Relaxed structures: LiTaO3

One point defect at a time was put into LiTaO3: Ta vacancy; H interstitial. The perfect cell has 40 atoms. Its lattice was held, and the atoms relaxed.

A neutral H interstitial in LiTaO3 (R3c), 40-atom cell, relaxed in PBEsol (VASP):
41
Lattice="-5.1443 -2.9701 4.5931 -5.1443 2.9701 -4.5931 0 -5.9401 -4.5931" pbc="T T T"
Ta -5.177 -2.977 -9.101
Ta -2.608 -4.477 -6.772
Ta -5.153 -0.011 -6.815
Li -5.187 -2.968 -6.14
O -6.137 -4.661 -5.559
O -3.247 -3.031 -5.572
O -6.061 -1.291 -5.498
Ta -5.139 -5.946 -4.496
Ta -7.743 -1.478 -4.513
Ta -2.567 -1.543 -4.512
Li -7.773 -4.565 -3.96
Li -2.592 -4.505 -3.779
Li -5.199 -0.025 -3.813
O -6.768 -6.191 -3.329
O -1.576 -6.149 -3.253
O -9.68 -4.522 -3.252
O -4.21 -1.695 -3.309
O -7.087 -0.053 -3.287
O -4.193 1.642 -3.318
O -4.539 -4.506 -3.241
O -1.671 -2.796 -3.245
O -6.941 -2.885 -3.12
H -7.606 -2.974 -2.341
Ta -5.084 -2.979 -2.151
Ta -7.722 1.433 -2.219
Li -5.109 -5.97 -1.511
Li -2.525 -1.472 -1.537
O -8.614 -3.152 -1.081
O -6.15 -7.614 -0.981
O -3.168 -5.985 -0.968
O -6.076 -4.278 -0.956
O -3.532 -3.138 -0.985
O -0.625 -1.535 -0.986
O -5.769 -1.562 -0.933
O -8.644 0.21 -0.912
O -3.496 0.165 -0.939
Li -7.711 -1.465 -0.472
Li -5.195 -2.973 0.868
O -4.204 -4.67 1.253
O -7.139 -3.021 1.298
O -4.227 -1.295 1.374
